Relaxed structures: AlGa3O6

Biaxial strain was applied to AlGa3O6 in the (10-10) plane. Positive strain is tensile. The atoms and the rest of the lattice relaxed, so that the only stress is the imposed one.

AlGa3O6 (R3), -1.6% biaxial strain in the (10-10) plane, relaxed in PBEsol (VASP):
10
Lattice="-2.4344 4.3803 1.459 2.4344 4.3803 1.4589 0 4.3682 -2.8815" pbc="T T T"
O 0.806 7.663 -1.564
O -0.98 5.501 -1.412
O 1.691 5.513 -0.149
Ga -0.009 1.891 -0.008
Ga -0.006 4.675 0.027
Ga 0.009 8.403 0.011
Al 0.002 11.171 0.041
O -1.732 7.653 0.094
O 0.927 7.666 1.53
O -0.709 5.51 1.612

AlGa3O6 (R3), -0.8% biaxial strain in the (10-10) plane, relaxed in PBEsol (VASP):
10
Lattice="-2.4542 4.4139 1.4438 2.4542 4.4139 1.4438 0.0001 4.4077 -2.8684" pbc="T T T"
O 0.812 7.723 -1.562
O -0.99 5.549 -1.411
O 1.706 5.555 -0.155
Ga -0.004 1.912 -0.004
Ga -0.003 4.71 0.014
Ga 0.004 8.476 0.006
Al 0.001 11.259 0.021
O -1.746 7.718 0.084
O 0.936 7.725 1.51
O -0.715 5.553 1.592

AlGa3O6 (R3), +0.8% biaxial strain in the (10-10) plane, relaxed in PBEsol (VASP):
10
Lattice="-2.4937 4.4809 1.4131 2.4938 4.4809 1.4133 -0.0001 4.4873 -2.8464" pbc="T T T"
O 0.823 7.844 -1.562
O -1.008 5.645 -1.411
O 1.737 5.639 -0.167
Ga 0.004 1.952 0.003
Ga 0.003 4.78 -0.014
Ga -0.004 8.621 -0.006
Al -0.001 11.435 -0.022
O -1.776 7.848 0.061
O -0.727 5.64 1.55
O 0.95 7.841 1.468

AlGa3O6 (R3), +1.6% biaxial strain in the (10-10) plane, relaxed in PBEsol (VASP):
10
Lattice="-2.5135 4.5142 1.3976 2.5137 4.5142 1.398 -0.0002 4.5275 -2.8376" pbc="T T T"
O 0.828 7.904 -1.564
O -1.017 5.694 -1.413
O 1.753 5.681 -0.174
Ga 0.008 1.973 0.006
Ga 0.005 4.816 -0.029
O -1.791 7.913 0.048
Ga -0.008 8.693 -0.014
Al -0.001 11.523 -0.045
O 0.957 7.899 1.446
O -0.733 5.684 1.528

AlGa3O6 (R3), +1.6% biaxial strain in the (10-10) plane, other dimensions held, relaxed in PBEsol (VASP):
10
Lattice="-2.5136 4.5186 1.4284 2.5136 4.5186 1.4284 0 4.5186 -2.8567" pbc="T T T"
O 0.826 7.902 -1.559
O -1.016 5.688 -1.411
O 1.752 5.684 -0.159
Ga 0.005 1.97 0.006
Ga 0.004 4.819 -0.007
Ga -0.005 8.69 0.006
Al -0.001 11.525 -0.005
O -1.79 7.909 0.074
O 0.957 7.905 1.486
O -0.733 5.687 1.568
